Relaxed structures: NbMoS3Se

In NbMoS3Se, one Se atom in 6 (next to 3 Mo) was replaced by P or Bi. All runs used one cell of 36 atoms, in which the atoms and the lattice relaxed.

NbMoS3Se (Cm), spin-polarized, relaxed in r2SCAN+D3(BJ):
{"group": "Cm", "cell": {"a": 12.389, "b": 3.296, "c": 11.395, "beta": 97.39}, "sites": [["Mo", "2a", 0.0013, 0.5, 0.2496], ["Mo", "2a", 0.499, 0.5, 0.4959], ["Nb", "2a", 0.4989, 0, 0.7487], ["Nb", "2a", 0.4993, 0.5, 0.0066], ["S", "2a", 0.1204, 0.5, 0.5963], ["S", "2a", 0.1252, 0, 0.8525], ["S", "2a", 0.1269, 0.5, 0.1044], ["S", "2a", 0.373, 0, 0.0709], ["S", "2a", 0.3732, 0.5, 0.8181], ["S", "2a", 0.3803, 0.5, 0.3134], ["Se", "2a", 0.1372, 0, 0.3512], ["Se", "2a", 0.3614, 0, 0.5587]]}

NbMoS3Se (Cm), spin-polarized, relaxed in r2SCAN+rVV10:
{"group": "Cm", "cell": {"a": 12.468, "b": 3.301, "c": 11.413, "beta": 97.33}, "sites": [["Mo", "2a", 0.0014, 0.5, 0.2496], ["Mo", "2a", 0.499, 0.5, 0.4958], ["Nb", "2a", 0.4988, 0, 0.7485], ["Nb", "2a", 0.4994, 0.5, 0.0067], ["S", "2a", 0.1197, 0.5, 0.5961], ["S", "2a", 0.1244, 0, 0.8523], ["S", "2a", 0.1263, 0.5, 0.1042], ["S", "2a", 0.3737, 0, 0.0712], ["S", "2a", 0.3738, 0.5, 0.8183], ["S", "2a", 0.381, 0.5, 0.3135], ["Se", "2a", 0.1366, 0, 0.3511], ["Se", "2a", 0.362, 0, 0.5587]]}

NbMoS3Se (Cm), spin-polarized, relaxed in HSE06+D3(BJ) (doubtful):
{"group": "Cm", "cell": {"a": 11.912, "b": 3.234, "c": 11.203, "beta": 97.94}, "sites": [["Mo", "2a", 0.0006, 0.5, 0.2497], ["Mo", "2a", 0.4989, 0.5, 0.495], ["Nb", "2a", 0.4992, 0.5, 0.007], ["Nb", "2a", 0.4996, 0, 0.7492], ["S", "2a", 0.1255, 0.5, 0.5973], ["S", "2a", 0.1311, 0, 0.8549], ["S", "2a", 0.1319, 0.5, 0.1066], ["S", "2a", 0.3675, 0, 0.0691], ["S", "2a", 0.3684, 0.5, 0.8163], ["S", "2a", 0.3745, 0.5, 0.3115], ["Se", "2a", 0.1419, 0, 0.352], ["Se", "2a", 0.3571, 0, 0.5574]]}

P substituting for Se (next to 3 Mo) in NbMoS3Se (Cm), 1 in 6, spin-polarized, relaxed in r2SCAN+D3(BJ):
36
Lattice="-6.139 -4.9403 0.046 6.139 -4.9403 -0.046 -1.531 0 11.2916" pbc="T T T"
Nb 6.124 -4.937 0.031
Nb -0.011 -6.587 0.079
Nb -0.015 -3.296 0.077
S -1.68 -8.229 0.781
S -1.68 -4.945 0.781
S -1.677 -1.647 0.798
S 1.417 -8.23 1.195
S 1.417 -4.944 1.195
S 1.412 -1.647 1.193
Mo -0.368 -8.219 2.823
Mo -0.368 -4.955 2.823
Mo -0.365 -1.647 2.824
S -1.989 -6.587 3.53
S 4.172 -4.95 3.499
S -1.967 -3.283 3.545
P 0.999 -6.587 3.957
Se -4.978 -4.93 4.022
Se 1.161 -3.303 3.976
Mo -0.748 -6.587 5.582
Mo -0.765 -3.285 5.607
Mo -0.765 -0.009 5.607
Se -2.558 -8.241 6.303
Se -2.558 -4.933 6.303
Se -2.583 -1.647 6.268
S 0.591 -8.233 6.743
S 0.591 -4.941 6.743
S 0.592 -1.647 6.745
Nb -1.143 -8.247 8.449
Nb -1.143 -4.927 8.449
Nb -1.164 -1.647 8.43
S -2.801 -6.587 9.222
S 3.322 -4.942 9.184
S -2.817 -3.292 9.23
S 0.253 -6.587 9.637
S 0.246 -3.278 9.639
S -5.893 -4.955 9.685

P substituting for Se (next to 3 Mo) in NbMoS3Se (Cm), 1 in 6, spin-polarized, relaxed in rVV10:
36
Lattice="-6.1989 -5.0068 0.0329 6.1989 -5.0068 -0.0329 -1.5208 0 11.4482" pbc="T T T"
Nb 6.183 -5.006 0.044
Nb -0.013 -6.676 0.083
Nb -0.016 -3.338 0.077
S -1.704 -8.342 0.79
S -1.704 -5.01 0.79
S -1.702 -1.669 0.808
S 1.441 -8.342 1.203
S 1.441 -5.01 1.203
S 1.437 -1.669 1.202
Mo -0.368 -8.325 2.859
Mo -0.368 -5.026 2.859
Mo -0.363 -1.669 2.859
S -2.013 -6.676 3.584
S 4.213 -5.017 3.566
S -1.985 -3.328 3.599
P 1.029 -6.676 4.009
Se 1.198 -3.35 4.026
Se -5.001 -4.995 4.059
Mo -0.745 -6.676 5.663
Mo -0.761 -3.329 5.69
Mo -0.761 -0.009 5.69
Se -2.591 -8.352 6.397
Se -2.591 -4.999 6.397
Se -2.615 -1.669 6.364
S 0.623 -8.343 6.833
S 0.623 -5.008 6.833
S 0.624 -1.669 6.838
Nb -1.151 -1.669 8.546
Nb -1.129 -8.356 8.559
Nb -1.129 -4.995 8.559
S 3.375 -5.007 9.331
S -2.808 -6.676 9.358
S -2.824 -3.338 9.364
S 0.282 -6.676 9.773
S -5.922 -5.019 9.805
S 0.277 -3.326 9.772

P substituting for Se (next to 3 Mo) in NbMoS3Se (Cm), 1 in 6, spin-polarized, relaxed in r2SCAN+rVV10:
36
Lattice="-6.1758 -4.9483 0.0407 6.1758 -4.9483 -0.0407 -1.5304 0 11.3105" pbc="T T T"
Nb 6.161 -4.946 0.037
Nb -0.011 -6.598 0.079
Nb -0.015 -3.301 0.077
S -1.682 -8.243 0.783
S -1.682 -4.953 0.783
S -1.679 -1.649 0.801
S 1.419 -8.244 1.196
S 1.419 -4.951 1.196
S 1.414 -1.649 1.195
Mo -0.367 -8.233 2.828
Mo -0.367 -4.963 2.828
Mo -0.364 -1.649 2.83
S -1.991 -6.598 3.536
S 4.208 -4.958 3.51
S -1.968 -3.289 3.551
P 1.001 -6.598 3.963
Se -5.011 -4.938 4.024
Se 1.165 -3.309 3.983
Mo -0.748 -6.598 5.59
Mo -0.765 -3.29 5.616
Mo -0.765 -0.009 5.616
Se -2.561 -8.254 6.312
Se -2.561 -4.941 6.312
Se -2.584 -1.649 6.28
S 0.593 -8.247 6.754
S 0.593 -4.949 6.754
S 0.594 -1.649 6.755
Nb -1.163 -1.649 8.445
Nb -1.143 -8.26 8.462
Nb -1.143 -4.935 8.462
S -2.803 -6.598 9.238
S 3.357 -4.949 9.206
S -2.819 -3.298 9.247
S 0.255 -6.598 9.652
S -5.927 -4.962 9.695
S 0.249 -3.285 9.654

P substituting for Se (next to 3 Mo) in NbMoS3Se (Cm), 1 in 6, spin-polarized, relaxed in HSE06+D3(BJ):
36
Lattice="-5.8996 -4.8474 0.0709 5.8996 -4.8474 -0.0709 -1.5188 0 11.0782" pbc="T T T"
Nb -0.015 -6.463 0.097
Nb -0.017 -3.218 0.074
Nb -0.017 -0.014 0.074
S -1.675 -8.079 0.762
S -1.675 -4.847 0.762
S -1.686 -1.616 0.777
S 1.412 -8.081 1.186
S 1.412 -4.845 1.186
S 1.416 -1.616 1.184
Mo -0.369 -8.064 2.779
Mo -0.369 -4.862 2.779
Mo -0.37 -1.616 2.771
S -1.992 -6.463 3.449
S 3.927 -4.863 3.404
S -1.973 -3.216 3.475
P 1.037 -6.463 3.885
Se 1.152 -3.238 3.902
Se -4.748 -4.841 3.973
Mo -0.748 -6.463 5.451
Mo -0.763 -3.214 5.501
Mo -0.763 -0.017 5.501
Se -2.574 -1.616 6.136
Se -2.538 -8.081 6.183
Se -2.538 -4.845 6.183
S 0.602 -8.072 6.608
S 0.602 -4.854 6.608
S 0.602 -1.616 6.627
Nb -1.127 -8.11 8.284
Nb -1.127 -4.816 8.284
Nb -1.157 -1.616 8.272
S -2.771 -6.463 9.04
S 3.092 -4.846 8.976
S -2.807 -3.233 9.047
S 0.257 -6.463 9.461
S -5.636 -4.864 9.539
S 0.264 -3.215 9.468

Bi substituting for Se (next to 3 Mo) in NbMoS3Se (Cm), 1 in 6, spin-polarized, relaxed in r2SCAN+D3(BJ):
36
Lattice="-6.2952 -4.949 -0.0237 6.2952 -4.949 0.0237 -1.4384 0 11.2308" pbc="T T T"
Nb -0.035 -6.599 0.098
Nb -6.293 -4.94 0.06
Nb 0.002 -3.309 0.083
S -1.694 -8.261 0.79
S -1.694 -4.936 0.79
S -1.668 -1.65 0.778
S 1.414 -8.218 1.221
S 1.414 -4.98 1.221
S 1.425 -1.65 1.181
Mo -0.4 -8.259 2.842
Mo -0.4 -4.938 2.842
Mo -0.363 -1.65 2.806
S -2.003 -6.599 3.474
S 4.321 -4.956 3.53
S -1.974 -3.292 3.507
Bi 1.686 -6.599 3.943
Se -5.108 -4.949 3.932
Se 1.187 -3.3 3.955
Mo -0.802 -6.599 5.484
Mo -0.754 -3.312 5.543
Mo 5.541 -4.936 5.566
Se -2.561 -8.236 6.288
Se -2.561 -4.962 6.288
Se -2.528 -1.65 6.303
S 0.61 -8.225 6.639
S 0.61 -4.972 6.639
S 0.615 -1.65 6.676
Nb -1.082 -8.255 8.403
Nb -1.082 -4.942 8.403
Nb -1.071 -1.65 8.431
S -2.737 -6.599 9.19
S 3.556 -4.947 9.228
S -2.739 -3.301 9.204
S 0.321 -6.599 9.586
S -5.946 -4.942 9.553
S 0.349 -3.306 9.577

Bi substituting for Se (next to 3 Mo) in NbMoS3Se (Cm), 1 in 6, spin-polarized, relaxed in rVV10:
36
Lattice="-6.3525 -5.0126 -0.0549 6.3525 -5.0126 0.0549 -1.3965 0 11.4109" pbc="T T T"
Nb -6.347 -5.013 0.019
Nb -0.046 -6.683 0.098
Nb 0.006 -3.341 0.074
S -1.719 -8.38 0.801
S -1.719 -4.987 0.801
S -1.683 -1.671 0.805
S 1.433 -8.318 1.207
S 1.433 -5.049 1.207
S 1.456 -1.671 1.19
Mo -0.34 -1.671 2.847
Mo -0.395 -8.329 2.86
Mo -0.395 -5.038 2.86
S -2.029 -6.683 3.545
S 4.39 -5.012 3.627
S -1.963 -3.343 3.572
Bi 1.754 -6.683 4.001
Se -5.118 -4.992 3.952
Se 1.235 -3.363 4.007
Mo -0.783 -6.683 5.589
Mo -0.726 -3.363 5.639
Mo 5.626 -4.991 5.694
Se -2.577 -8.348 6.399
Se -2.577 -5.019 6.399
Se -2.521 -1.671 6.425
S 0.651 -8.328 6.751
S 0.651 -5.039 6.751
S 0.656 -1.671 6.784
Nb -1.055 -8.367 8.549
Nb -1.055 -5 8.549
Nb -1.039 -1.671 8.598
S -2.727 -6.683 9.348
S 3.623 -5.01 9.417
S -2.73 -3.344 9.362
S 0.368 -6.683 9.735
S -5.943 -4.998 9.664
S 0.41 -3.356 9.719

Bi substituting for Se (next to 3 Mo) in NbMoS3Se (Cm), 1 in 6, spin-polarized, relaxed in r2SCAN+rVV10:
36
Lattice="-6.3401 -4.9561 -0.028 6.3401 -4.9561 0.028 -1.4409 0 11.2444" pbc="T T T"
Nb -0.034 -6.608 0.1
Nb -6.337 -4.947 0.056
Nb 0.003 -3.314 0.084
S -1.695 -8.273 0.793
S -1.695 -4.943 0.793
S -1.669 -1.652 0.78
S 1.416 -8.229 1.224
S 1.416 -4.987 1.224
S 1.427 -1.652 1.184
Mo -0.4 -8.27 2.848
Mo -0.4 -4.946 2.848
Mo -0.364 -1.652 2.812
S -2.009 -6.608 3.476
S 4.361 -4.962 3.538
S -1.979 -3.298 3.51
Se -5.151 -4.956 3.934
Bi 1.695 -6.608 3.951
Se 1.189 -3.305 3.962
Mo -0.803 -6.608 5.486
Mo -0.756 -3.318 5.547
Mo 5.584 -4.942 5.575
Se -2.565 -8.247 6.293
Se -2.565 -4.969 6.293
Se -2.532 -1.652 6.309
S 0.609 -8.237 6.644
S 0.609 -4.979 6.644
S 0.614 -1.652 6.683
Nb -1.084 -8.267 8.412
Nb -1.084 -4.95 8.412
Nb -1.073 -1.652 8.441
S -2.74 -6.608 9.202
S 3.598 -4.954 9.244
S -2.743 -3.306 9.216
S 0.32 -6.608 9.597
S -5.991 -4.949 9.56
S 0.349 -3.311 9.588
